Ru4Al3Ga (Im-3m)

Ru4Al3Ga was modelled from RuAl (Pm-3m) by replacing 25% of the Al by Ga in an ordered pattern.

The geometry is from r2SCAN (VASP, 450 eV cutoff) under symmetry constraints. Values from PBEsol (VASP) follow a separate relaxation.

Computing times, on virtual CPUs of a shared Intel Xeon server
Method | k-points | One run
r2SCAN (VASP) | 10×10×10 | 3.3 min on 1 CPU
PBEsol (VASP) | 10×10×10 | 62 s on 1 CPU
One run is the wall time to compute the 8-atom cell from scratch, at fixed geometry with those k-points, plus any analysis of its bands, orbitals and charges, which differs between methods.

The thermal expansion is from quasi-harmonic theory to first order, for the perfect crystal. Against 74 measured crystals, r2SCAN's mean coefficient was typically 10% off, and one time in ten 30% or more. PBEsol's was no worse, at 9% and 21%. The phonons were computed in supercells, with k-meshes of their own and a smearing of 0.3 eV. The learned potential's expansion is only a rough guide: typically 10% off PBEsol's, and at times a third or more. A metal's electrons add a small part, which the learned potential leaves out. The heat capacity is that of harmonic phonons and any free electrons at the static lattice, with the work of expansion. Against 65 measured crystals, the heat capacity in r2SCAN or PBEsol was typically 1.5% off, and one time in ten 5% or more.

The crystal is cubic (Im-3m). Its primitive cell in fractional coordinates:
a, b, c = 5.172, 5.172, 5.172 Å; α, β, γ = 109.47°, 109.47°, 109.47°
Ga 0.5 0 0
Al 0.5 0.5 0.5
Al 0 0 0.5
Al 0 0.5 0
Ru 0 0 0
Ru 0 0.5 0.5
Ru 0.5 0 0.5
Ru 0.5 0.5 0

Property | r2SCAN | PBEsol
Formation energy (eV/atom) | −0.630 | −0.554
Volume per atom (Å³) | 13.32 | 13.22
Mean linear thermal expansion coefficient at 300 K (10⁻⁶/K) | 8.14 | 8.33
Heat capacity at constant pressure at 300 K (J/(K·mol of atoms)) | 23.3 | 23.3

It has no band gap in r2SCAN, and the states at the Fermi level are mainly Ru d.

At 0 K, r2SCAN finds no imaginary vibration at the zone centre. Its r2SCAN energy of mixing from RuAl and RuGa in the Pm-3m structure is −4 meV/atom.